Crystal record: NaNiZrO4 (Imma)

The starting structure is that of LiFeSnO4 (Imma), with Fe replaced by Ni, Li replaced by Na, and Sn replaced by Zr.

Method
VASP relaxed the atoms and the lattice in PBE+U, with PBE PAW potentials (O, Na_pv, Ni_pv, Zr_sv), a 520 eV cutoff, Gaussian smearing of 0.05 eV, U = 6.2 eV on Ni d and 5×5×5 k-points along the computed cell's own vectors. r2SCAN was run once at that geometry, with no U, from the same starting spins. The spins are collinear and spin–orbit coupling is left out, so no moment has an orbital part. An atom's moment is the part within a sphere round it, so the atoms' moments needn't add up to the cell's. In a test, such moments on V to Ni lay typically 0.2 to 0.4 μB from measured ordered moments. In a test, a search of spin orders like the one below ended with antiparallel spins for three in four known antiferromagnets, and with parallel ones for seven in eight ferromagnets.

Computing times, on virtual CPUs of a shared Intel Xeon server
Method | k-points | Work | Runs | Total CPU time
PBE+U (VASP) | 5×5×5 | 1 cell of 14 atoms, relaxed | 12 | 7.2 h
r2SCAN (VASP) | 5×5×5 | 1 cell of 14 atoms, fixed geometry | 1 | 29 min
A total includes any relaxation, mostly from another method's geometry, and further runs for band edges, spin states, other properties or references, whose cells and meshes can differ.

The PBE+U formation energy is against the pure elements, each relaxed by the same method but with no U on Ni. It includes the fitted corrections of Wang et al. (2021) that the Materials Project uses: −0.687 eV for each O and −2.541 eV for each Ni. In a test on known compounds, such values lay typically 0.05 eV per atom from measured enthalpies, and over 0.18 in one case of ten. It doesn't show whether the crystal is stable against other compounds.

Structure
The crystal is orthorhombic (Imma). Its 14-atom cell in extended XYZ format, in Å:
14
Lattice="-3.0349 3.2135 4.6294 3.0349 -3.2135 4.6294 3.0349 3.2135 -4.6294" pbc="T T T"
O 3.035 0.349 2.471
O 3.035 2.864 2.471
O 0 0.349 2.158
O 0 2.864 2.158
O 1.33 4.82 -0.041
O 1.705 1.607 4.588
O 1.705 -1.607 4.67
O 1.33 1.607 0.041
Na 0 1.607 5.921
Na 3.035 1.607 -1.292
Ni -1.517 1.607 2.315
Ni 1.517 1.607 2.315
Zr 0 3.213 0
Zr 0 0 0

Spin moments in μB, in the same order of atoms:
PBE+U: −0.20 −0.20 −0.20 −0.20 0.02 0.02 0.02 0.02 0.00 0.00 1.41 1.41 0.01 0.01
r2SCAN: −0.07 −0.07 −0.07 −0.07 0.07 0.07 0.07 0.07 0.00 0.00 0.99 0.99 0.00 0.00

Results
Property | Method and value
Net spin moment of the 14-atom cell | PBE+U gives 2.00 μB, r2SCAN gives 2.00 μB
Formation energy | PBE+U gives −2.351 eV/atom
Volume | PBE+U gives 12.90 Å³ per atom

In PBE+U the state given has parallel spins, and a gap at the computed k-points. Its spins started with sizes of 3 μB on Ni. The crystal was first relaxed from a start with parallel spins, and two other patterns of signs were then tried at that geometry. The first state is the one given. The nearest other had antiparallel spins that cancel, and lay 9 meV per atom of Ni above it. So small a difference leaves the true order open. The relaxation kept the symmetry of the atoms and their starting spins. Any distortions of under 0.02 Å were then averaged out.